Relaxed structures: Li2BeSi

In Li2BeSi, a fraction x of the Si atoms was replaced by Ge. Every composition used one cell of 12 atoms with 3 of these sites, and the atoms and the lattice relaxed.

Li2BeSi (Imm2), relaxed in PBEsol (GPAW):
{"group": "Imm2", "cell": {"a": 4.054, "b": 4.055, "c": 5.732}, "sites": [["Be", "2a", 0, 0, 0.5], ["Li", "2a", 0, 0, 0], ["Li", "2b", 0, 0.5, 0.75], ["Si", "2b", 0, 0.5, 0.25]]}

Li2BeSi (Imm2), relaxed in optB88-vdW (VASP):
{"group": "Imm2", "cell": {"a": 4.067, "b": 4.068, "c": 5.75}, "sites": [["Be", "2a", 0, 0, 0.5], ["Li", "2a", 0, 0, 0], ["Li", "2b", 0, 0.5, 0.75], ["Si", "2b", 0, 0.5, 0.25]]}

Li2BeSi (Imm2), relaxed in r2SCAN (GPAW):
{"group": "Imm2", "cell": {"a": 4.066, "b": 4.067, "c": 5.749}, "sites": [["Be", "2a", 0, 0, 0.5], ["Li", "2a", 0, 0, 0], ["Li", "2b", 0, 0.5, 0.75], ["Si", "2b", 0, 0.5, 0.25]]}

Li2BeSi (Imm2), relaxed in OFR2 (VASP):
{"group": "Imm2", "cell": {"a": 4.058, "b": 4.059, "c": 5.725}, "sites": [["Be", "2a", 0, 0, 0.5001], ["Li", "2a", 0, 0, 0.9997], ["Li", "2b", 0, 0.5, 0.7503], ["Si", "2b", 0, 0.5, 0.2499]]}

Li2BeSi (Imm2), relaxed in HSE06 (VASP):
{"group": "Imm2", "cell": {"a": 4.036, "b": 4.037, "c": 5.708}, "sites": [["Be", "2a", 0, 0, 0.4999], ["Li", "2a", 0, 0, 0], ["Li", "2b", 0, 0.5, 0.25], ["Si", "2b", 0, 0.5, 0.75]]}

Li6Be3Si2Ge (Imm2), relaxed in optB88-vdW (VASP):
{"group": "Imm2", "cell": {"a": 4.09, "b": 12.268, "c": 5.783}, "sites": [["Be", "2b", 0, 0.5, 0.4924], ["Be", "4d", 0, 0.1698, 0.5038], ["Ge", "2a", 0, 0, 0.2488], ["Li", "2a", 0, 0, 0.7477], ["Li", "2b", 0, 0.5, 0.002], ["Li", "4d", 0, 0.1675, 0.9989], ["Li", "4d", 0, 0.3345, 0.7512], ["Si", "4d", 0, 0.3331, 0.2507]]}

Li6Be3Si2Ge (Imm2), relaxed in r2SCAN (GPAW):
{"group": "Imm2", "cell": {"a": 4.084, "b": 12.25, "c": 5.774}, "sites": [["Be", "2a", 0, 0, 0.5057], ["Be", "4d", 0, 0.331, 0.4972], ["Ge", "2b", 0, 0.5, 0.7509], ["Li", "2a", 0, 0, 0.9992], ["Li", "2b", 0, 0.5, 0.252], ["Li", "4d", 0, 0.166, 0.2489], ["Li", "4d", 0, 0.3329, 0.0005], ["Si", "4d", 0, 0.1668, 0.7495]]}

Li6Be3Si2Ge (Imm2), relaxed in OFR2 (VASP):
{"group": "Imm2", "cell": {"a": 4.075, "b": 12.206, "c": 5.745}, "sites": [["Be", "2b", 0, 0.5, 0.4948], ["Be", "4d", 0, 0.1686, 0.5023], ["Ge", "2a", 0, 0, 0.2497], ["Li", "2a", 0, 0, 0.7496], ["Li", "2b", 0, 0.5, 0.0011], ["Li", "4d", 0, 0.1668, 0.9998], ["Li", "4d", 0, 0.3338, 0.7496], ["Si", "4d", 0, 0.3332, 0.2506]]}

Li6Be3Si2Ge (Imm2), relaxed in HSE06 (VASP):
{"group": "Imm2", "cell": {"a": 4.054, "b": 12.166, "c": 5.734}, "sites": [["Be", "2b", 0, 0.5, 0.4946], ["Be", "4d", 0, 0.1689, 0.5028], ["Ge", "2a", 0, 0, 0.2489], ["Li", "2a", 0, 0, 0.7485], ["Li", "2b", 0, 0.5, 0.0017], ["Li", "4d", 0, 0.1674, 0.9991], ["Li", "4d", 0, 0.334, 0.7508], ["Si", "4d", 0, 0.3332, 0.2504]]}

Li6Be3SiGe2 (Imm2), relaxed in r2SCAN (GPAW):
{"group": "Imm2", "cell": {"a": 4.101, "b": 12.303, "c": 5.798}, "sites": [["Be", "2a", 0, 0, 0.5057], ["Be", "4d", 0, 0.3357, 0.4972], ["Ge", "4d", 0, 0.1665, 0.2496], ["Li", "2a", 0, 0, 0.9991], ["Li", "2b", 0, 0.5, 0.7521], ["Li", "4d", 0, 0.1674, 0.749], ["Li", "4d", 0, 0.3338, 0.0004], ["Si", "2b", 0, 0.5, 0.251]]}

Li6Be3SiGe2 (Imm2), relaxed in HSE06 (VASP):
{"group": "Imm2", "cell": {"a": 4.073, "b": 12.221, "c": 5.76}, "sites": [["Be", "2a", 0, 0, 0.5056], ["Be", "4d", 0, 0.3356, 0.4974], ["Ge", "4d", 0, 0.1665, 0.2495], ["Li", "2a", 0, 0, 0.9982], ["Li", "2b", 0, 0.5, 0.7515], ["Li", "4d", 0, 0.1674, 0.7492], ["Li", "4d", 0, 0.3341, 0.0008], ["Si", "2b", 0, 0.5, 0.2509]]}

Li2BeGe (Imm2), relaxed in PBEsol (GPAW):
{"group": "Imm2", "cell": {"a": 4.109, "b": 4.11, "c": 5.81}, "sites": [["Be", "2a", 0, 0, 0.5], ["Ge", "2b", 0, 0.5, 0.75], ["Li", "2a", 0, 0, 0.9999], ["Li", "2b", 0, 0.5, 0.25]]}

Li2BeGe (started in Imm2), relaxed in optB88-vdW (VASP):
{"group": "I-4m2", "cell": {"a": 4.137, "c": 5.848}, "sites": [["Be", "2b", 0, 0, 0.5], ["Ge", "2d", 0, 0.5, 0.75], ["Li", "2a", 0, 0, 0], ["Li", "2c", 0, 0.5, 0.25]]}

Li2BeGe (Imm2), relaxed in r2SCAN (GPAW):
{"group": "Imm2", "cell": {"a": 4.118, "b": 4.119, "c": 5.823}, "sites": [["Be", "2a", 0, 0, 0.5], ["Ge", "2b", 0, 0.5, 0.25], ["Li", "2a", 0, 0, 0.0001], ["Li", "2b", 0, 0.5, 0.75]]}

Li2BeGe (Imm2), relaxed in HSE06 (VASP):
{"group": "Imm2", "cell": {"a": 4.105, "b": 4.105, "c": 5.806}, "sites": [["Be", "2a", 0, 0, 0.4999], ["Ge", "2b", 0, 0.5, 0.75], ["Li", "2a", 0, 0, 0], ["Li", "2b", 0, 0.5, 0.25]]}
